Mg3RhAl3Si2 (P-62m)

The starting structure is a calculated one from the Alexandria database (agm002344351).

Our DFT code relaxed the cell in r2SCAN, with our DFT code's soft PAW datasets, plane waves to 500 eV, Gaussian smearing of 0.1 eV. A copy was also relaxed with PBEsol (our DFT code) and the machine-learned potential PET-OMat-S.

Computing times, on virtual CPUs of a shared AMD EPYC server
Method | k-points | One run
r2SCAN (our DFT code) | 5×5×8 | 38 s on 1 CPU
PBEsol (our DFT code) | 5×5×8 | 25 s on 1 CPU
TM (VASP) | 5×5×8 | not given
rSCAN (GPAW) | 5×5×8 | not given
HSE06 (our DFT code) | 5×5×8 | 67 s on 4 CPUs
PET-OMat-S | n/a | 1.1 s on 1 CPU
One run is the wall time to compute the 9-atom cell from scratch, at fixed geometry with those k-points, plus any analysis of its bands, orbitals and charges, which differs between methods.

The resistivity is only the part that phonons cause in a perfect, ordered crystal, by the Boltzmann equation with harmonic phonons and no thermal expansion. In tests, half of 74 compounds measured 1.1 to 2 times r2SCAN's value, or 1.2 to 2.1 times PBEsol's, in part from their defects. A quarter measured more, carbides often several times as much, and a few about a third less than was computed. The mean over directions is the inverse of the mean conductivity, and is near a polycrystal's value.

data_Mg3RhAl3Si2
_symmetry_space_group_name_H-M 'P-62m'
_symmetry_Int_Tables_number 189
_cell_length_a 6.664
_cell_length_b 6.664
_cell_length_c 3.964
_cell_angle_alpha 90
_cell_angle_beta 90
_cell_angle_gamma 120
loop_
_atom_site_label
_atom_site_fract_x
_atom_site_fract_y
_atom_site_fract_z
Mg1 0 0.5947 0
Al1 0 0.2447 0.5
Si1 0.3333 0.6667 0.5
Rh1 0 0 0

Property | Method and value
Formation energy (eV/atom) | r2SCAN gives −0.357, PBEsol gives −0.349, PET-OMat-S gives −0.334
Volume per atom (Å³) | r2SCAN gives 16.94, PBEsol gives 16.86, PET-OMat-S gives 17.21
Resistivity from phonons at 300 K (mean over directions), in μΩ cm | r2SCAN gives 17.9, PBEsol gives 16.1
Bulk modulus (GPa) | PBEsol gives 90, PET-OMat-S gives 83

It has no band gap in r2SCAN, and the states at the Fermi level are mainly Si p and Al p. It has none in HSE06 either.

At 0 K, r2SCAN finds no imaginary vibration in a supercell of 108 atoms.